Relaxed structures: La3Au3Sb4

In La3Au3Sb4, one Sb atom in 16 was replaced by P or Bi. All runs used one cell of 40 atoms, in which the atoms and the lattice relaxed.

La3Au3Sb4 (I-43d), relaxed in HSE06:
{"group": "I-43d", "cell": {"a": 10.171}, "sites": [["Au", "12a", 0, 0.25, 0.375], ["La", "12b", 0, 0.25, 0.875], ["Sb", "16c", 0.0839, 0.4161, 0.5839]]}

P substituting for Sb in La3Au3Sb4 (I-43d), 1 in 16, relaxed in HSE06:
{"group": "R3", "cell": {"a": 14.309, "c": 17.636}, "sites": [["Au", "9b", 0.0405, 0.2002, 0.2066], ["Au", "9b", 0.0419, 0.8337, 0.4591], ["Au", "9b", 0.0429, 0.2106, 0.7081], ["Au", "9b", 0.0434, 0.8332, 0.9572], ["La", "9b", 0.1644, 0.4551, 0.2085], ["La", "9b", 0.1669, 0.7084, 0.4578], ["La", "9b", 0.1699, 0.7084, 0.9588], ["La", "9b", 0.1712, 0.4622, 0.7101], ["P", "3a", 0, 0, 0.1731], ["Sb", "3a", 0, 0, 0.4173], ["Sb", "3a", 0, 0, 0.6656], ["Sb", "3a", 0, 0, 0.9161], ["Sb", "9b", 0.0534, 0.4425, 0.5277], ["Sb", "9b", 0.0539, 0.2762, 0.3607], ["Sb", "9b", 0.054, 0.777, 0.1104], ["Sb", "9b", 0.0544, 0.7768, 0.6111]]}

P substituting for Sb in La3Au3Sb4 (I-43d), 1 in 16, relaxed in PBEsol:
{"group": "R3", "cell": {"a": 14.176, "c": 17.471}, "sites": [["Au", "9b", 0.0396, 0.1984, 0.2066], ["Au", "9b", 0.0424, 0.8342, 0.4592], ["Au", "9b", 0.0429, 0.8331, 0.9572], ["Au", "9b", 0.043, 0.2107, 0.7082], ["La", "9b", 0.1645, 0.4547, 0.2085], ["La", "9b", 0.1672, 0.7086, 0.4578], ["La", "9b", 0.1689, 0.708, 0.9589], ["La", "9b", 0.171, 0.4625, 0.71], ["P", "3a", 0, 0, 0.1708], ["Sb", "3a", 0, 0, 0.4153], ["Sb", "3a", 0, 0, 0.6636], ["Sb", "3a", 0, 0, 0.9139], ["Sb", "9b", 0.0511, 0.2749, 0.3611], ["Sb", "9b", 0.0515, 0.7756, 0.1112], ["Sb", "9b", 0.0519, 0.7758, 0.6118], ["Sb", "9b", 0.0533, 0.2788, 0.8617]]}

P substituting for Sb in La3Au3Sb4 (I-43d), 1 in 16, relaxed in r2SCAN:
{"group": "R3", "cell": {"a": 14.367, "c": 17.708}, "sites": [["Au", "9b", 0.0402, 0.1996, 0.2065], ["Au", "9b", 0.0421, 0.834, 0.4592], ["Au", "9b", 0.0432, 0.2108, 0.7082], ["Au", "9b", 0.0434, 0.8331, 0.9571], ["La", "9b", 0.1644, 0.455, 0.2085], ["La", "9b", 0.167, 0.7085, 0.4578], ["La", "9b", 0.1699, 0.7083, 0.9587], ["La", "9b", 0.1713, 0.4623, 0.7101], ["P", "3a", 0, 0, 0.1728], ["Sb", "3a", 0, 0, 0.4174], ["Sb", "3a", 0, 0, 0.6658], ["Sb", "3a", 0, 0, 0.9164], ["Sb", "9b", 0.0534, 0.4425, 0.5277], ["Sb", "9b", 0.0541, 0.2763, 0.3607], ["Sb", "9b", 0.0542, 0.7772, 0.1103], ["Sb", "9b", 0.0545, 0.7769, 0.611]]}

Bi substituting for Sb in La3Au3Sb4 (I-43d), 1 in 16, relaxed in HSE06:
{"group": "R3", "cell": {"a": 14.412, "c": 17.607}, "sites": [["Au", "9b", 0.0411, 0.2072, 0.7085], ["Au", "9b", 0.0411, 0.8333, 0.959], ["Au", "9b", 0.0413, 0.8329, 0.4579], ["Au", "9b", 0.0427, 0.2124, 0.2088], ["Bi", "3a", 0, 0, 0.1632], ["La", "9b", 0.1644, 0.4562, 0.7077], ["La", "9b", 0.1662, 0.7084, 0.9578], ["La", "9b", 0.1665, 0.7083, 0.4587], ["La", "9b", 0.1676, 0.4599, 0.2083], ["Sb", "3a", 0, 0, 0.4157], ["Sb", "3a", 0, 0, 0.6664], ["Sb", "3a", 0, 0, 0.9165], ["Sb", "9b", 0.0547, 0.2764, 0.8615], ["Sb", "9b", 0.0549, 0.7776, 0.6114], ["Sb", "9b", 0.0551, 0.7778, 0.1116], ["Sb", "9b", 0.0554, 0.4441, 0.0283]]}

Bi substituting for Sb in La3Au3Sb4 (I-43d), 1 in 16, relaxed in PBEsol:
{"group": "R3", "cell": {"a": 14.278, "c": 17.445}, "sites": [["Au", "9b", 0.041, 0.2072, 0.7084], ["Au", "9b", 0.0412, 0.8328, 0.4579], ["Au", "9b", 0.0413, 0.8335, 0.959], ["Au", "9b", 0.0429, 0.2125, 0.2088], ["Bi", "3a", 0, 0, 0.1613], ["La", "9b", 0.1645, 0.4562, 0.7077], ["La", "9b", 0.1664, 0.7086, 0.9579], ["La", "9b", 0.1664, 0.7082, 0.4587], ["La", "9b", 0.1675, 0.4599, 0.2083], ["Sb", "3a", 0, 0, 0.4137], ["Sb", "3a", 0, 0, 0.6645], ["Sb", "3a", 0, 0, 0.9146], ["Sb", "9b", 0.0521, 0.2752, 0.8621], ["Sb", "9b", 0.0523, 0.7762, 0.612], ["Sb", "9b", 0.0525, 0.7765, 0.1122], ["Sb", "9b", 0.0529, 0.2766, 0.3623]]}

Bi substituting for Sb in La3Au3Sb4 (I-43d), 1 in 16, relaxed in r2SCAN:
{"group": "R3", "cell": {"a": 14.471, "c": 17.678}, "sites": [["Au", "9b", 0.041, 0.2072, 0.7085], ["Au", "9b", 0.0411, 0.8334, 0.959], ["Au", "9b", 0.0412, 0.8327, 0.4578], ["Au", "9b", 0.0429, 0.2127, 0.2088], ["Bi", "3a", 0, 0, 0.1634], ["La", "9b", 0.1644, 0.4562, 0.7077], ["La", "9b", 0.1663, 0.7084, 0.9578], ["La", "9b", 0.1665, 0.7083, 0.4587], ["La", "9b", 0.1676, 0.46, 0.2083], ["Sb", "3a", 0, 0, 0.4157], ["Sb", "3a", 0, 0, 0.6665], ["Sb", "3a", 0, 0, 0.9166], ["Sb", "9b", 0.0549, 0.2765, 0.8614], ["Sb", "9b", 0.0551, 0.7776, 0.6113], ["Sb", "9b", 0.0553, 0.7779, 0.1116], ["Sb", "9b", 0.0553, 0.4442, 0.0283]]}
